Relaxed structures: CaPtGeSi2

Films of CaPtGeSi2 with (100) faces were cut to different thicknesses. Each has the bulk's composition, and bare surfaces. Indices refer to the conventional cell of the ordered crystal (I4mm). The in-plane lattice was held at the bulk's, and all atoms relaxed.

CaPtGeSi2 (I4mm), relaxed in r2SCAN+SOC:
{"group": "I4mm", "cell": {"a": 4.285, "c": 9.975}, "sites": [["Ca", "2a", 0, 0, 0.9973], ["Ge", "2a", 0, 0, 0.4012], ["Pt", "2a", 0, 0, 0.6487], ["Si", "4b", 0, 0.5, 0.2556]]}

The (100) surface of CaPtGeSi2 (I4mm), 6.4 Å film, relaxed in r2SCAN:
15
Lattice="9.9911 0 0 0 4.2857 0 0 0 17.2603" pbc="T T F"
Si 7.482 0 6.361
Ge 8.946 2.143 6.421
Si 2.473 0 6.537
Ca 5.016 2.143 6.625
Pt 1.451 2.143 6.674
Ge 4.056 0 8.63
Pt 6.565 0 8.63
Ca 9.954 0 8.63
Si 2.699 2.143 8.63
Si 7.671 2.143 8.63
Pt 1.451 2.143 10.586
Ca 5.016 2.143 10.636
Si 2.473 0 10.723
Ge 8.946 2.143 10.839
Si 7.482 0 10.899

The (100) surface of CaPtGeSi2 (I4mm), 6.4 Å film, relaxed in PBEsol:
15
Lattice="9.9452 0 0 0 4.2681 0 0 0 17.2603" pbc="T T F"
Si 7.448 0 6.382
Ge 8.92 2.134 6.423
Si 2.475 0 6.508
Pt 1.449 2.134 6.649
Ca 4.98 2.134 6.647
Ge 4.025 0 8.63
Pt 6.519 0 8.63
Ca 9.92 0 8.63
Si 2.656 2.134 8.63
Si 7.64 2.134 8.63
Pt 1.449 2.134 10.611
Ca 4.98 2.134 10.613
Si 2.475 0 10.752
Ge 8.92 2.134 10.837
Si 7.448 0 10.879

The (100) surface of CaPtGeSi2 (I4mm), 6.4 Å film, relaxed in r2SCAN+SOC:
15
Lattice="9.9743 0 0 0 4.2848 0 0 0 17.2603" pbc="T T F"
Si 7.476 0 6.375
Ge 8.942 2.142 6.427
Si 2.472 0 6.521
Ca 4.99 2.142 6.625
Pt 1.458 2.142 6.661
Ge 4.041 0 8.63
Pt 6.548 0 8.63
Ca 9.95 0 8.63
Si 2.676 2.142 8.63
Si 7.653 2.142 8.63
Pt 1.458 2.142 10.599
Ca 4.99 2.142 10.636
Si 2.472 0 10.739
Ge 8.942 2.142 10.834
Si 7.476 0 10.885

The (100) surface of CaPtGeSi2 (I4mm), 8.5 Å film, relaxed in r2SCAN:
20
Lattice="9.9911 0 0 0 4.2857 0 0 0 19.3904" pbc="T T F"
Si 7.495 0 6.333
Ge 8.963 2.143 6.391
Si 2.524 0 6.526
Ca 4.95 2.143 6.631
Pt 1.45 2.143 6.678
Si 7.619 2.143 8.535
Pt 6.525 0 8.588
Ca 9.972 0 8.628
Ge 4.027 0 8.666
Si 2.594 2.143 8.681
Si 7.589 0 10.71
Ge 9.023 2.143 10.724
Pt 1.529 2.143 10.802
Ca 4.977 2.143 10.763
Si 2.623 0 10.856
Pt 6.445 0 12.713
Ca 9.945 0 12.759
Si 7.519 2.143 12.865
Ge 3.967 0 13
Si 2.499 2.143 13.058

The (100) surface of CaPtGeSi2 (I4mm), 8.5 Å film, relaxed in PBEsol:
20
Lattice="9.9452 0 0 0 4.2681 0 0 0 19.3904" pbc="T T F"
Si 7.466 0 6.35
Ge 8.932 2.134 6.387
Si 2.513 0 6.54
Pt 1.443 2.134 6.677
Ca 4.921 2.134 6.669
Si 7.586 2.134 8.532
Pt 6.486 0 8.588
Ca 9.926 0 8.633
Ge 4.008 0 8.679
Si 2.579 2.134 8.687
Si 7.552 0 10.703
Ge 8.981 2.134 10.712
Pt 1.514 2.134 10.803
Ca 4.953 2.134 10.758
Si 2.614 0 10.858
Pt 6.415 0 12.714
Ca 9.893 0 12.721
Si 7.486 2.134 12.851
Ge 3.959 0 13.003
Si 2.494 2.134 13.04

The (100) surface of CaPtGeSi2 (I4mm), 8.5 Å film, relaxed in r2SCAN+SOC:
20
Lattice="9.9743 0 0 0 4.2848 0 0 0 19.3904" pbc="T T F"
Si 7.498 0 6.341
Ge 8.96 2.142 6.39
Si 2.505 0 6.536
Ca 4.926 2.142 6.64
Pt 1.452 2.142 6.686
Si 7.601 2.142 8.529
Pt 6.512 0 8.581
Ca 9.959 0 8.631
Ge 4.021 0 8.675
Si 2.591 2.142 8.691
Si 7.578 0 10.7
Ge 9.008 2.142 10.716
Pt 1.525 2.142 10.81
Ca 4.972 2.142 10.76
Si 2.613 0 10.862
Pt 6.439 0 12.705
Ca 9.913 0 12.75
Si 7.492 2.142 12.855
Ge 3.973 0 13
Si 2.511 2.142 13.049

The (100) surface of CaPtGeSi2 (I4mm), 10.7 Å film, relaxed in r2SCAN:
25
Lattice="9.9911 0 0 0 4.2857 0 0 0 21.5206" pbc="T T F"
Si 7.493 0 6.4
Ge 8.946 2.143 6.446
Si 2.48 0 6.573
Pt 1.433 2.143 6.688
Ca 4.944 2.143 6.663
Ge 4.037 0 8.65
Pt 6.519 0 8.648
Ca 9.969 0 8.648
Si 7.582 2.143 8.601
Si 2.618 2.143 8.66
Si 2.562 0 10.76
Si 7.613 0 10.76
Pt 1.514 2.143 10.76
Ca 5.014 2.143 10.76
Ge 9.048 2.143 10.76
Ge 4.037 0 12.871
Pt 6.519 0 12.873
Ca 9.969 0 12.873
Si 2.618 2.143 12.861
Si 7.582 2.143 12.919
Pt 1.433 2.143 14.832
Si 2.48 0 14.947
Ca 4.944 2.143 14.857
Si 7.493 0 15.12
Ge 8.946 2.143 15.074

The (100) surface of CaPtGeSi2 (I4mm), 10.7 Å film, relaxed in PBEsol:
25
Lattice="9.9452 0 0 0 4.2681 0 0 0 21.5206" pbc="T T F"
Si 7.465 0 6.423
Ge 8.911 2.134 6.449
Si 2.47 0 6.592
Pt 1.424 2.134 6.692
Ca 4.924 2.134 6.701
Si 7.552 2.134 8.602
Ge 4.021 0 8.662
Pt 6.482 0 8.654
Ca 9.92 0 8.66
Si 2.607 2.134 8.668
Si 2.547 0 10.76
Si 7.575 0 10.76
Pt 1.496 2.134 10.76
Ca 4.993 2.134 10.76
Ge 9.001 2.134 10.76
Ge 4.021 0 12.859
Pt 6.482 0 12.866
Ca 9.92 0 12.861
Si 2.607 2.134 12.852
Si 7.552 2.134 12.919
Pt 1.424 2.134 14.829
Ca 4.924 2.134 14.82
Si 2.47 0 14.929
Si 7.465 0 15.098
Ge 8.911 2.134 15.072

The (100) surface of CaPtGeSi2 (I4mm), 10.7 Å film, relaxed in r2SCAN+SOC:
25
Lattice="9.9743 0 0 0 4.2848 0 0 0 21.5206" pbc="T T F"
Si 7.484 0 6.402
Ge 8.932 2.142 6.444
Si 2.472 0 6.567
Pt 1.431 2.142 6.684
Ca 4.938 2.142 6.661
Ge 4.03 0 8.647
Pt 6.509 0 8.647
Ca 9.951 0 8.648
Si 7.571 2.142 8.601
Si 2.61 2.142 8.659
Si 2.56 0 10.76
Si 7.596 0 10.76
Pt 1.513 2.142 10.76
Ca 5.005 2.142 10.76
Ge 9.034 2.142 10.76
Ge 4.03 0 12.873
Pt 6.509 0 12.873
Ca 9.951 0 12.872
Si 2.61 2.142 12.862
Si 7.571 2.142 12.92
Pt 1.431 2.142 14.836
Ca 4.938 2.142 14.859
Si 2.472 0 14.954
Si 7.484 0 15.119
Ge 8.932 2.142 15.076

The (100) surface of CaPtGeSi2 (I4mm), 12.8 Å film, relaxed in r2SCAN:
30
Lattice="9.9911 0 0 0 4.2857 0 0 0 23.6507" pbc="T T F"
Si 7.515 0 6.342
Ge 8.96 2.143 6.4
Si 2.483 0 6.566
Ca 4.944 2.143 6.635
Pt 1.437 2.143 6.688
Si 7.586 2.143 8.541
Ge 4.033 0 8.644
Pt 6.513 0 8.584
Ca 9.949 0 8.646
Si 2.59 2.143 8.679
Si 7.564 0 10.719
Ge 9.025 2.143 10.732
Si 2.572 0 10.832
Pt 1.505 2.143 10.794
Ca 5.003 2.143 10.751
Si 7.568 2.143 12.819
Ca 0.007 0 12.899
Ge 4.03 0 12.919
Pt 6.501 0 12.856
Si 2.569 2.143 12.932
Si 7.585 0 14.971
Ca 4.953 2.143 15.005
Ge 9.029 2.143 15.007
Si 2.59 0 15.11
Pt 1.517 2.143 15.067
Pt 6.433 0 16.963
Ca 9.939 0 17.016
Si 7.479 2.143 17.085
Ge 3.965 0 17.251
Si 2.519 2.143 17.309

The (100) surface of CaPtGeSi2 (I4mm), 12.8 Å film, relaxed in PBEsol:
30
Lattice="9.9452 0 0 0 4.2681 0 0 0 23.6507" pbc="T T F"
Si 7.49 0 6.371
Ge 8.929 2.134 6.399
Si 2.473 0 6.576
Pt 1.431 2.134 6.69
Ca 4.917 2.134 6.679
Si 7.56 2.134 8.542
Pt 6.477 0 8.592
Ge 4.016 0 8.663
Ca 9.904 0 8.66
Si 2.574 2.134 8.691
Si 7.526 0 10.723
Ge 8.981 2.134 10.726
Si 2.56 0 10.83
Pt 1.488 2.134 10.798
Ca 4.977 2.134 10.76
Si 7.533 2.134 12.821
Ca 0.005 0 12.891
Ge 4.008 0 12.924
Pt 6.46 0 12.853
Si 2.554 2.134 12.928
Si 7.547 0 14.96
Ca 4.931 2.134 14.99
Ge 8.988 2.134 14.988
Si 2.587 0 15.109
Pt 1.504 2.134 15.059
Pt 6.404 0 16.961
Ca 9.89 0 16.971
Si 7.446 2.134 17.075
Ge 3.957 0 17.252
Si 2.518 2.134 17.28

The (100) surface of CaPtGeSi2 (I4mm), 12.8 Å film, relaxed in r2SCAN+SOC:
30
Lattice="9.9743 0 0 0 4.2848 0 0 0 23.6507" pbc="T T F"
Si 7.506 0 6.347
Ge 8.953 2.142 6.396
Si 2.475 0 6.557
Ca 4.929 2.142 6.638
Pt 1.438 2.142 6.683
Si 7.575 2.142 8.537
Ge 4.026 0 8.648
Pt 6.503 0 8.582
Ca 9.935 0 8.647
Si 2.581 2.142 8.679
Si 7.549 0 10.72
Ge 9.011 2.142 10.728
Si 2.567 0 10.829
Pt 1.504 2.142 10.794
Ca 4.99 2.142 10.754
Si 7.555 2.142 12.822
Ca 0.003 0 12.897
Ge 4.024 0 12.923
Pt 6.491 0 12.856
Si 2.562 2.142 12.931
Si 7.568 0 14.971
Ca 4.947 2.142 15.004
Ge 9.013 2.142 15.003
Si 2.588 0 15.114
Pt 1.516 2.142 15.069
Pt 6.425 0 16.967
Ca 9.916 0 17.013
Si 7.463 2.142 17.094
Ge 3.966 0 17.255
Si 2.519 2.142 17.303
